Relaxed structures: La3Co2Ge4

In La3Co2Ge4, one Ge atom in 12 (3-fold site) was replaced by Si, As or Bi. All runs used one cell of 27 atoms, in which the atoms and the lattice relaxed.

La3Co2Ge4 (C2/m), relaxed in r2SCAN:
{"group": "C2/m", "cell": {"a": 11.573, "b": 4.197, "c": 8.266, "beta": 108.43}, "sites": [["Co", "4i", 0.2026, 0.5, 0.3698], ["Ge", "4i", 0.1188, 0, 0.3937], ["Ge", "4i", 0.2143, 0.5, 0.0818], ["La", "2a", 0, 0, 0], ["La", "4i", 0.1109, 0.5, 0.6829]]}

Si substituting for Ge (3-fold site) in La3Co2Ge4 (C2/m), 1 in 12, relaxed in r2SCAN:
27
Lattice="2.6163 0 -7.8307 5.7879 -6.2757 -0.0006 -5.7879 -6.2757 0.0006" pbc="T T T"
La -3.167 -6.276 -7.804
Ge -0.9 -8.37 -7.186
Ge 4.884 -6.276 -7.193
Ge -0.9 -4.181 -7.186
La 0.517 -10.474 -5.343
La 0.512 -6.276 -5.348
La 0.517 -2.078 -5.343
Co -1.817 -8.322 -4.933
Co 3.989 -6.276 -4.934
Co -1.817 -4.23 -4.933
Ge 2.964 -8.379 -4.751
Ge 2.964 -4.172 -4.751
Si -2.759 -6.276 -4.73
Ge -0.349 -8.368 -3.088
Ge 5.44 -6.276 -3.076
Ge -0.349 -4.184 -3.088
Co 4.405 -8.37 -2.896
Co -1.396 -6.276 -2.923
Co 4.405 -4.182 -2.896
La 2.103 -10.471 -2.49
La 2.113 -6.276 -2.491
La 2.103 -2.08 -2.49
Ge 3.516 -8.368 -0.641
Ge -2.268 -6.276 -0.643
Ge 3.516 -4.183 -0.641
La -0.001 -8.371 -0.002
La -0.001 -4.18 -0.002

Si substituting for Ge (3-fold site) in La3Co2Ge4 (C2/m), 1 in 12, relaxed in PBEsol:
27
Lattice="2.5492 0 -7.7384 5.6876 -6.2311 0.0155 -5.6876 -6.2311 -0.0155" pbc="T T T"
La -3.133 -6.231 -7.726
Ge -0.892 -8.311 -7.101
Ge 4.788 -6.231 -7.092
Ge -0.892 -4.151 -7.101
La 0.522 -10.4 -5.29
La 0.515 -6.231 -5.297
La 0.522 -2.062 -5.29
Co -1.81 -8.265 -4.889
Co 3.896 -6.231 -4.871
Co -1.81 -4.197 -4.889
Ge 2.883 -8.32 -4.686
Si -2.75 -6.231 -4.681
Ge 2.883 -4.143 -4.686
Ge -0.334 -8.308 -3.063
Ge -0.334 -4.154 -3.063
Ge 5.356 -6.231 -3.033
Co -1.37 -6.231 -2.891
Co 4.333 -8.309 -2.848
Co 4.333 -4.153 -2.848
La 2.041 -6.231 -2.451
La 2.032 -10.395 -2.448
La 2.032 -2.068 -2.448
Ge -2.241 -6.231 -0.652
Ge 3.442 -8.307 -0.632
Ge 3.442 -4.155 -0.632
La -0.002 -8.312 -0.002
La -0.002 -4.15 -0.002

As substituting for Ge (3-fold site) in La3Co2Ge4 (C2/m), 1 in 12, relaxed in r2SCAN:
27
Lattice="2.6229 0 -7.8502 5.7818 -6.2818 -0.0074 -5.7818 -6.2818 0.0074" pbc="T T T"
La -3.136 -6.282 -7.811
Ge -0.872 -8.389 -7.211
Ge 4.89 -6.282 -7.214
Ge -0.872 -4.175 -7.211
La 0.51 -10.475 -5.352
La 0.499 -6.282 -5.362
La 0.51 -2.088 -5.352
Co -1.793 -8.357 -4.943
Co 4 -6.282 -4.943
Co -1.793 -4.206 -4.943
Ge 2.962 -8.381 -4.768
As -2.86 -6.282 -4.753
Ge 2.962 -4.182 -4.768
Ge -0.328 -8.378 -3.088
Ge 5.412 -6.282 -3.064
Ge -0.328 -4.186 -3.088
Co 4.404 -8.384 -2.91
Co -1.387 -6.282 -2.93
Co 4.404 -4.179 -2.91
La 2.123 -10.478 -2.497
La 2.108 -6.282 -2.499
La 2.123 -2.086 -2.497
Ge 3.518 -8.372 -0.641
Ge -2.262 -6.282 -0.642
Ge 3.518 -4.191 -0.641
La 0.001 -8.374 -0.003
La 0.001 -4.19 -0.003

As substituting for Ge (3-fold site) in La3Co2Ge4 (C2/m), 1 in 12, relaxed in PBEsol:
27
Lattice="2.5608 0 -7.7574 5.6836 -6.2383 0.0056 -5.6836 -6.2383 -0.0056" pbc="T T T"
La -3.101 -6.238 -7.727
Ge -0.863 -8.331 -7.122
Ge 4.8 -6.238 -7.115
Ge -0.863 -4.145 -7.122
La 0.515 -10.407 -5.297
La 0.507 -6.238 -5.309
La 0.515 -2.07 -5.297
Co -1.786 -8.295 -4.896
Co 3.907 -6.238 -4.883
Co -1.786 -4.182 -4.896
Ge 2.882 -8.325 -4.704
As -2.837 -6.238 -4.699
Ge 2.882 -4.152 -4.704
Ge -0.309 -8.317 -3.063
Ge -0.309 -4.16 -3.063
Ge 5.33 -6.238 -3.021
Co 4.335 -8.328 -2.867
Co -1.363 -6.238 -2.898
Co 4.335 -4.148 -2.867
La 2.056 -10.406 -2.457
La 2.045 -6.238 -2.46
La 2.056 -2.07 -2.457
Ge 3.447 -8.314 -0.636
Ge -2.234 -6.238 -0.646
Ge 3.447 -4.163 -0.636
La 0.001 -8.317 -0.005
La 0.001 -4.159 -0.005

Bi substituting for Ge (3-fold site) in La3Co2Ge4 (C2/m), 1 in 12, relaxed in r2SCAN:
27
Lattice="2.6097 0 -7.9219 5.7965 -6.3704 0.0071 -5.7965 -6.3704 -0.0071" pbc="T T T"
La 2.609 -8.481 -7.914
La 2.609 -4.26 -7.914
Ge -0.935 -8.467 -7.295
Ge 4.858 -6.37 -7.269
Ge -0.935 -4.274 -7.295
La 0.409 -10.552 -5.441
La 0.495 -6.37 -5.399
La 0.409 -2.189 -5.441
Co -1.719 -8.631 -4.992
Co 3.999 -6.37 -5.006
Co -1.719 -4.11 -4.992
Bi -2.961 -6.37 -4.864
Ge 2.941 -8.459 -4.784
Ge 2.941 -4.282 -4.784
Ge 5.446 -6.37 -3.167
Ge -0.327 -8.5 -3.092
Ge -0.327 -4.241 -3.092
Co 4.422 -8.485 -2.929
Co 4.422 -4.255 -2.929
Co -1.303 -6.37 -2.823
La 2.159 -10.555 -2.471
La 2.112 -6.37 -2.483
La 2.159 -2.186 -2.471
Ge 3.543 -8.488 -0.639
Ge -2.286 -6.37 -0.624
Ge 3.543 -4.253 -0.639
La 5.769 -6.37 -0.151

Bi substituting for Ge (3-fold site) in La3Co2Ge4 (C2/m), 1 in 12, relaxed in PBEsol:
27
Lattice="2.5385 0 -7.8343 5.6852 -6.3311 0.0224 -5.6852 -6.3311 -0.0224" pbc="T T T"
La 2.541 -8.425 -7.824
La 2.541 -4.237 -7.824
Ge -0.932 -8.413 -7.215
Ge 4.774 -6.331 -7.175
Ge -0.932 -4.25 -7.215
La 0.41 -10.479 -5.395
La 0.41 -2.183 -5.395
La 0.49 -6.331 -5.348
Co -1.719 -8.576 -4.945
Co 3.898 -6.331 -4.946
Co -1.719 -4.086 -4.945
Bi -2.927 -6.331 -4.818
Ge 2.845 -8.404 -4.718
Ge 2.845 -4.258 -4.718
Ge -0.312 -8.446 -3.066
Ge 5.364 -6.331 -3.131
Ge -0.312 -4.216 -3.066
Co 4.346 -8.433 -2.889
Co 4.346 -4.229 -2.889
Co -1.276 -6.331 -2.798
La 2.085 -10.494 -2.433
La 2.048 -6.331 -2.445
La 2.085 -2.168 -2.433
Ge 3.464 -8.439 -0.633
Ge -2.258 -6.331 -0.63
Ge 3.464 -4.223 -0.633
La 5.656 -6.331 -0.134
